Relaxed structures: K3CrO8

In K3CrO8, every K atom was replaced by Li, Na, Rb or Cs. Each began in the structure of K3CrO8, and the atoms and the lattice relaxed within its symmetry.

K3CrO8 (I-42m), spin-polarized, relaxed in PBEsol (VASP):
{"group": "I-42m", "cell": {"a": 6.681, "c": 7.562}, "sites": [["Cr", "2b", 0, 0, 0.5], ["K", "2a", 0, 0, 0], ["K", "4d", 0, 0.5, 0.25], ["O", "8i", 0.1337, 0.1337, 0.3177], ["O", "8i", 0.2058, 0.2058, 0.4852]]}

K3CrO8 (I-42m), spin-polarized, relaxed in AM05 (Quantum ESPRESSO):
{"group": "I-42m", "cell": {"a": 6.73, "c": 7.706}, "sites": [["Cr", "2b", 0, 0, 0.5], ["K", "2a", 0, 0, 0], ["K", "4d", 0, 0.5, 0.25], ["O", "8i", 0.1328, 0.1328, 0.321], ["O", "8i", 0.2043, 0.2043, 0.4852]]}

K3CrO8 (I-42m), spin-polarized, relaxed in vdW-DF2 (VASP):
{"group": "I-42m", "cell": {"a": 6.812, "c": 7.746}, "sites": [["Cr", "2b", 0, 0, 0.5], ["K", "2a", 0, 0, 0], ["K", "4d", 0, 0.5, 0.25], ["O", "8i", 0.1342, 0.1342, 0.3168], ["O", "8i", 0.2085, 0.2085, 0.4866]]}

K3CrO8 (I-42m), spin-polarized, relaxed in LDA+U (SIESTA):
{"group": "I-42m", "cell": {"a": 6.559, "c": 7.279}, "sites": [["Cr", "2b", 0, 0, 0.5], ["K", "2a", 0, 0, 0], ["K", "4d", 0, 0.5, 0.25], ["O", "8i", 0.1357, 0.1357, 0.3118], ["O", "8i", 0.2092, 0.2092, 0.4844]]}

Li3CrO8 (I-42m), spin-polarized, relaxed in vdW-DF2 (VASP):
{"group": "I-42m", "cell": {"a": 5.551, "c": 8.031}, "sites": [["Cr", "2b", 0, 0, 0.5], ["Li", "2a", 0, 0, 0], ["Li", "4d", 0, 0.5, 0.25], ["O", "8i", 0.1821, 0.1821, 0.3313], ["O", "8i", 0.2461, 0.2461, 0.5069]]}

Li3CrO8 (I-42m), spin-polarized, relaxed in r2SCAN (VASP):
{"group": "I-42m", "cell": {"a": 5.465, "c": 7.786}, "sites": [["Cr", "2b", 0, 0, 0.5], ["Li", "2a", 0, 0, 0], ["Li", "4d", 0, 0.5, 0.25], ["O", "8i", 0.1821, 0.1821, 0.3315], ["O", "8i", 0.2447, 0.2447, 0.5064]]}

Na3CrO8 (I-42m), spin-polarized, unstable to distortion according to a learned potential, relaxed in r2SCAN (VASP):
{"group": "I-42m", "cell": {"a": 6.053, "c": 7.371}, "sites": [["Cr", "2b", 0, 0, 0.5], ["Na", "2a", 0, 0, 0], ["Na", "4d", 0, 0.5, 0.25], ["O", "8i", 0.1488, 0.1488, 0.3118], ["O", "8i", 0.2264, 0.2264, 0.4863]]}

Rb3CrO8 (I-42m), spin-polarized, relaxed in vdW-DF2 (VASP):
{"group": "I-42m", "cell": {"a": 7.102, "c": 7.999}, "sites": [["Cr", "2b", 0, 0, 0.5], ["O", "8i", 0.1292, 0.1292, 0.3231], ["O", "8i", 0.2005, 0.2005, 0.4875], ["Rb", "2a", 0, 0, 0], ["Rb", "4d", 0, 0.5, 0.25]]}

Rb3CrO8 (I-42m), spin-polarized, relaxed in r2SCAN (VASP):
{"group": "I-42m", "cell": {"a": 6.995, "c": 7.781}, "sites": [["Cr", "2b", 0, 0, 0.5], ["O", "8i", 0.1297, 0.1297, 0.3231], ["O", "8i", 0.1981, 0.1981, 0.4868], ["Rb", "2a", 0, 0, 0], ["Rb", "4d", 0, 0.5, 0.25]]}

Cs3CrO8 (I-42m), spin-polarized, relaxed in AM05 (Quantum ESPRESSO):
{"group": "I-42m", "cell": {"a": 7.323, "c": 8.212}, "sites": [["Cr", "2b", 0, 0, 0.5], ["Cs", "2a", 0, 0, 0], ["Cs", "4d", 0, 0.5, 0.25], ["O", "8i", 0.1227, 0.1227, 0.3323], ["O", "8i", 0.1883, 0.1883, 0.4862]]}

Cs3CrO8 (I-42m), spin-polarized, relaxed in vdW-DF2 (VASP):
{"group": "I-42m", "cell": {"a": 7.45, "c": 8.367}, "sites": [["Cr", "2b", 0, 0, 0.5], ["Cs", "2a", 0, 0, 0], ["Cs", "4d", 0, 0.5, 0.25], ["O", "8i", 0.1237, 0.1237, 0.331], ["O", "8i", 0.1914, 0.1914, 0.4883]]}

Cs3CrO8 (I-42m), spin-polarized, relaxed in LDA+U (SIESTA):
{"group": "I-42m", "cell": {"a": 7.121, "c": 7.81}, "sites": [["Cr", "2b", 0, 0, 0.5], ["Cs", "2a", 0, 0, 0], ["Cs", "4d", 0, 0.5, 0.25], ["O", "8i", 0.1262, 0.1262, 0.3253], ["O", "8i", 0.1932, 0.1932, 0.4865]]}

Rb3CrO8 (I-42m), held on the lattice of K3CrO8, spin-polarized, relaxed in PBEsol (VASP):
{"group": "I-42m", "cell": {"a": 6.682, "c": 7.562}, "sites": [["Cr", "2b", 0, 0, 0.5], ["O", "8i", 0.1323, 0.1323, 0.319], ["O", "8i", 0.2048, 0.2048, 0.4858], ["Rb", "2a", 0, 0, 0], ["Rb", "4d", 0, 0.5, 0.25]]}

Rb3CrO8 (I-42m), held on the lattice of K3CrO8, spin-polarized, relaxed in vdW-DF2 (VASP):
{"group": "I-42m", "cell": {"a": 6.812, "c": 7.746}, "sites": [["Cr", "2b", 0, 0, 0.5], ["O", "8i", 0.1328, 0.1328, 0.3188], ["O", "8i", 0.2069, 0.2069, 0.488], ["Rb", "2a", 0, 0, 0], ["Rb", "4d", 0, 0.5, 0.25]]}

Rb3CrO8 (I-42m), held on the lattice of K3CrO8, spin-polarized, relaxed in r2SCAN (VASP):
{"group": "I-42m", "cell": {"a": 6.713, "c": 7.538}, "sites": [["Cr", "2b", 0, 0, 0.5], ["O", "8i", 0.1334, 0.1334, 0.3187], ["O", "8i", 0.2049, 0.2049, 0.4871], ["Rb", "2a", 0, 0, 0], ["Rb", "4d", 0, 0.5, 0.25]]}
